Cubic Hf2RuZn from first principles

Hf2RuZn was built from Hf2FeCu (Fm-3m) by replacing Fe by Ru, then replacing Cu by Zn.

We optimised the atoms and lattice with plane-wave r2SCAN in our DFT code, keeping the symmetry. For comparison we relaxed it with the hybrid HSE06 (our DFT code) and PBEsol (our DFT code).

Computing times, on virtual CPUs of a shared AMD EPYC server
Method | k-points | One run
r2SCAN (our DFT code) | 9×9×9 | 28 s on 1 CPU
r2SCAN (VASP) | 9×9×9 | not given
PBEsol (our DFT code) | 9×9×9 | 21 s on 1 CPU
TM (VASP) | 9×9×9 | not given
r2SCAN+D3(BJ)+SOC (our DFT code) | 9×9×9 | 46 s on 1 CPU
HSE06 (our DFT code) | 7×7×7 | 43 s on 2 CPUs
RPA@r2SCAN (VASP) | n/a | not given
One run is the wall time to compute the 4-atom cell from scratch, at fixed geometry with those k-points, plus any analysis of its bands, orbitals and charges, which differs between methods. The RPA's time for a cell covers about twenty starts of its program, on the primitive cell and several k-meshes, which count as one run.

HSE06 tends to make a metal's bands too wide and its moments too large, so a GGA is often nearer to measurement. The density of states is a broadened average over interpolated bands, and can be 20% or more from the value at the Fermi level itself.

The crystal is cubic (Fm-3m). Its primitive cell in JSON:
{"lattice_angstrom": [[2.3099, 3.2666, -2.3099], [2.3099, 3.2666, 2.3099], [4.6197, 0.0, 0.0]], "species": ["Ru", "Zn", "Hf", "Hf"], "fractional": [[0.0, 0.0, 0.0], [0.5, 0.5, 0.5], [0.25, 0.25, 0.25], [0.75, 0.75, 0.75]]}

At 0 K, r2SCAN finds no imaginary vibration at the zone centre, though the machine-learned potential SevenNet-l3i5 finds it unstable, with imaginary vibration in a supercell of 32 atoms (down to 31i cm⁻¹). The RPA's numerical error is about 5 meV per atom in a crystal with a clear gap and 15 in one without, or at times three times that, so it doesn't resolve smaller differences. In RPA@r2SCAN (VASP), at the r2SCAN geometry, this crystal's formation energy from the elements is −0.377 eV/atom.

Property | Method and value
Formation energy (eV/atom) | r2SCAN gives −0.430, HSE06 gives −0.464, PBEsol gives −0.373
Volume per atom (Å³) | r2SCAN gives 17.43, HSE06 gives 17.57, PBEsol gives 17.07
Bulk modulus (GPa) | HSE06 gives 161, PBEsol gives 164
Density of states at E_F (states/eV per atom) | r2SCAN gives 0.46, HSE06 gives 0.32, PBEsol gives 0.54
Shear modulus (GPa) | HSE06 gives 66, PBEsol gives 49
Debye temperature from elasticity (K) | HSE06 gives 297, PBEsol gives 256

It has no band gap in r2SCAN. It has none in HSE06 either. The machine-learned potential SevenNet-l3i5 disagrees on the shear modulus, giving 17 GPa.